Relaxed structures: CuZr

Biaxial strain was applied to CuZr in the (001) plane. Positive strain is tensile. The atoms and the rest of the lattice relaxed, so that the only stress is the imposed one.

CuZr (Cm), unstable to distortion according to a learned potential, relaxed in r2SCAN (VASP):
{"group": "Cm", "cell": {"a": 6.565, "b": 8.232, "c": 5.273, "beta": 102.84}, "sites": [["Cu", "2a", 0.2166, 0.5, 0.4519], ["Cu", "2a", 0.3031, 0, 0.4368], ["Cu", "4b", 0.1972, 0.2495, 0.1493], ["Zr", "2a", 0.408, 0.5, 0.0093], ["Zr", "2a", 0.4105, 0, 0.9784], ["Zr", "4b", 0.0454, 0.2215, 0.5903]]}

CuZr (Cm), -1% biaxial strain in the (001) plane, relaxed in r2SCAN (VASP):
{"group": "Cm", "cell": {"a": 6.496, "b": 8.149, "c": 5.35, "beta": 103.44}, "sites": [["Cu", "2a", 0.2181, 0.5, 0.4482], ["Cu", "2a", 0.3039, 0, 0.4354], ["Cu", "4b", 0.196, 0.2495, 0.1523], ["Zr", "2a", 0.4066, 0.5, 0.0051], ["Zr", "2a", 0.409, 0, 0.9784], ["Zr", "4b", 0.0469, 0.2217, 0.5919]]}

CuZr (Cm), -1% biaxial strain in the (001) plane, relaxed in PBEsol (GPAW):
{"group": "Cm", "cell": {"a": 6.358, "b": 8.092, "c": 5.431, "beta": 106.36}, "sites": [["Cu", "2a", 0.2218, 0.5, 0.4419], ["Cu", "2a", 0.3032, 0, 0.4348], ["Cu", "4b", 0.1942, 0.2496, 0.1557], ["Zr", "2a", 0.4016, 0.5, 0.9968], ["Zr", "2a", 0.404, 0, 0.9778], ["Zr", "4b", 0.0522, 0.224, 0.5964]]}

CuZr (Cm), -0.5% biaxial strain in the (001) plane, relaxed in r2SCAN (VASP):
{"group": "Cm", "cell": {"a": 6.533, "b": 8.191, "c": 5.311, "beta": 103.13}, "sites": [["Cu", "2a", 0.2175, 0.5, 0.4503], ["Cu", "2a", 0.3034, 0, 0.4359], ["Cu", "4b", 0.1966, 0.2495, 0.1508], ["Zr", "2a", 0.4074, 0.5, 0.0076], ["Zr", "2a", 0.4097, 0, 0.9784], ["Zr", "4b", 0.0461, 0.2217, 0.591]]}

CuZr (Cm), -0.5% biaxial strain in the (001) plane, relaxed in PBEsol (GPAW):
{"group": "Cm", "cell": {"a": 6.392, "b": 8.133, "c": 5.356, "beta": 104.91}, "sites": [["Cu", "2a", 0.2196, 0.5, 0.446], ["Cu", "2a", 0.3026, 0, 0.4343], ["Cu", "4b", 0.1954, 0.2498, 0.1537], ["Zr", "2a", 0.4052, 0.5, 0.0013], ["Zr", "2a", 0.4075, 0, 0.9771], ["Zr", "4b", 0.0489, 0.2231, 0.5947]]}

CuZr (Cm), +0.5% biaxial strain in the (001) plane, relaxed in r2SCAN (VASP):
{"group": "Cm", "cell": {"a": 6.602, "b": 8.273, "c": 5.236, "beta": 102.63}, "sites": [["Cu", "2a", 0.2161, 0.5, 0.4534], ["Cu", "2a", 0.302, 0, 0.4373], ["Cu", "4b", 0.1979, 0.2496, 0.1478], ["Zr", "2a", 0.4086, 0.5, 0.0111], ["Zr", "2a", 0.4113, 0, 0.9787], ["Zr", "4b", 0.0448, 0.2219, 0.5896]]}

CuZr (Cm), +0.5% biaxial strain in the (001) plane, relaxed in PBEsol (GPAW):
{"group": "Cm", "cell": {"a": 6.46, "b": 8.215, "c": 5.257, "beta": 103.69}, "sites": [["Cu", "2a", 0.2169, 0.5, 0.4513], ["Cu", "2a", 0.3015, 0, 0.4347], ["Cu", "4b", 0.1971, 0.2499, 0.1504], ["Zr", "2a", 0.4086, 0.5, 0.0073], ["Zr", "2a", 0.4107, 0, 0.9765], ["Zr", "4b", 0.0458, 0.2224, 0.5923]]}

CuZr (Cm), +1% biaxial strain in the (001) plane, relaxed in r2SCAN (VASP):
{"group": "Cm", "cell": {"a": 6.636, "b": 8.314, "c": 5.202, "beta": 102.44}, "sites": [["Cu", "2a", 0.1995, 0.5, 0.5623], ["Cu", "2a", 0.2843, 0, 0.5451], ["Cu", "4b", 0.3011, 0.2504, 0.8534], ["Zr", "2a", 0.088, 0.5, 0.0211], ["Zr", "2a", 0.091, 0, 0.9875], ["Zr", "4b", 0.4557, 0.2776, 0.4109]]}

CuZr (Cm), +1% biaxial strain in the (001) plane, relaxed in PBEsol (GPAW):
{"group": "Cm", "cell": {"a": 6.494, "b": 8.256, "c": 5.214, "beta": 103.25}, "sites": [["Cu", "2a", 0.1992, 0.5, 0.565], ["Cu", "2a", 0.2844, 0, 0.5464], ["Cu", "4b", 0.3019, 0.2501, 0.8511], ["Zr", "2a", 0.0881, 0.5, 0.0237], ["Zr", "2a", 0.09, 0, 0.99], ["Zr", "4b", 0.4555, 0.2777, 0.4086]]}

CuZr (Cm), +1% biaxial strain in the (001) plane, other dimensions held, relaxed in r2SCAN (VASP):
{"group": "Cm", "cell": {"a": 6.633, "b": 8.314, "c": 5.276, "beta": 103.03}, "sites": [["Cu", "2a", 0.2171, 0.5, 0.4524], ["Cu", "2a", 0.302, 0, 0.438], ["Cu", "4b", 0.1975, 0.2495, 0.1483], ["Zr", "2a", 0.4082, 0.5, 0.0101], ["Zr", "2a", 0.4106, 0, 0.9802], ["Zr", "4b", 0.0453, 0.2223, 0.5891]]}

CuZr (Cm), +1% biaxial strain in the (001) plane, other dimensions held, relaxed in PBEsol (GPAW):
{"group": "Cm", "cell": {"a": 6.49, "b": 8.256, "c": 5.308, "beta": 104.42}, "sites": [["Cu", "2a", 0.2184, 0.5, 0.4497], ["Cu", "2a", 0.3019, 0, 0.4356], ["Cu", "4b", 0.1963, 0.2499, 0.1511], ["Zr", "2a", 0.4076, 0.5, 0.0057], ["Zr", "2a", 0.4094, 0, 0.9784], ["Zr", "4b", 0.0468, 0.2229, 0.592]]}
